Crystal record: WBiBr (P-6m2)

This crystal was built from WAsBr (P-6m2; itself made from WSe2 by substitution) by replacing As by Bi.

How was it computed?
VASP relaxed the cell in PBE+D3(BJ), with PBE PAW potentials (Br, W_sv, Bi_d), a 450 eV cutoff, Gaussian smearing of 0.1 eV. That geometry also served for r2SCAN (VASP).

Computing times, on virtual CPUs of a shared server
Method | k-points | One run
PBE+D3(BJ) (VASP) | 15×15×3 | 2.7 min on 2 CPUs
r2SCAN (VASP) | 15×15×3 | 18 min on 2 CPUs
One run is the wall time to compute the 6-atom cell from scratch, at fixed geometry with those k-points, plus any analysis of its bands, orbitals and charges, which differs between methods.

A machine-learned potential finds that this structure, once disturbed, distorts and gains at least 338 meV per atom. The density of states is a broadened average over interpolated bands, and can be 20% or more from the value at the Fermi level itself. The formation energy's elemental references include the Br2 molecule.

Where are the atoms?
The crystal is hexagonal, P-6m2 (No. 187), with a = 3.251 Å, c = 14.864 Å. Its sites are Bi 2g (0, 0, 0.1493); Br 2i (2/3, 1/3, 0.3712); W 1b (0, 0, 1/2), 1e (2/3, 1/3, 0).

What does the calculation predict?
Method | Formation energy (eV/atom) | Volume per atom (Å³) | Density of states at E_F (states/eV per atom)
PBE+D3(BJ) | 0.431 | 22.67 | 0.84
r2SCAN | n/a | n/a | 0.71

It has no band gap in PBE+D3(BJ), and the states at the Fermi level are mainly W d.

What is known of its stability?
In PBE+D3(BJ) it is unstable against its elements.